Computed properties of MgHgBe2Te4 (P3m1)

This crystal was modelled from CdHgZn2Te4 (P3m1; itself made from CdTe by substitution) by replacing Zn by Be, then replacing Cd by Mg.

How was it computed?
r2SCAN: meta-GGA DFT (our DFT code), gave the structure
G0W0@HSE06: many-body GW (VASP), at the r2SCAN geometry
PBEsol: plane-wave DFT (our DFT code), relaxed for itself

Computing times, on virtual CPUs of a shared AMD EPYC server
Method | k-points | One run
r2SCAN (our DFT code) | 10×10×3 | 86 s on 1 CPU
PBEsol (our DFT code) | 10×10×3 | 53 s on 1 CPU
rSCAN (VASP) | 10×10×3 | not given
rMGGAC (VASP) | 10×10×3 | not given
HSE06 (VASP) | 5×5×2 | not given
DD-r2SCANH (VASP) | 5×5×2 | not given
G0W0@HSE06 (VASP) | 4×4×1 | not given
evGW0@r2SCAN (VASP) | 4×4×1 | not given
One run is the wall time to compute the 8-atom cell from scratch, at fixed geometry with those k-points, plus any analysis of its bands, orbitals and charges, which differs between methods. One run of DD-r2SCANH (VASP) leaves out the run for its permittivity.

The G0W0@HSE06 gap is rough, as its basis and k-mesh aren't fully converged. Spin-orbit coupling is left out of the properties listed below, though the crystal holds Hg and Te.

What does the calculation predict?
Property | Method and value
Band gap (eV) | r2SCAN gives 1.23, G0W0@HSE06 gives 1.95, PBEsol gives 0.80
Formation energy (eV/atom) | r2SCAN gives −0.452, PBEsol gives −0.327
Volume per atom (Å³) | r2SCAN gives 28.32, PBEsol gives 27.58
Bulk modulus (GPa) | PBEsol gives 46

In r2SCAN the gap is direct; the valence edge is mainly Te p. The self-consistent evGW0@r2SCAN in the program VASP gives a band gap of 1.88 eV.

What is known of its stability?
At 0 K, r2SCAN finds no imaginary vibration at the zone centre.

Where are the atoms?
The crystal is trigonal (P3m1). Its primitive cell in JSON:
{"lattice_angstrom": [[4.2558, 0.0, 0.0], [-2.1279, 3.6856, 0.0], [0.0, 0.0, 14.4446]], "species": ["Be", "Be", "Mg", "Te", "Te", "Te", "Te", "Hg"], "fractional": [[0.3333, 0.6667, 0.515], [0.6667, 0.3333, 0.7388], [0.3333, 0.6667, 0.9884], [0.3333, 0.6667, 0.18], [0.6667, 0.3333, 0.4635], [0.3333, 0.6667, 0.6853], [0.6667, 0.3333, 0.9073], [0.6667, 0.3333, 0.2717]]}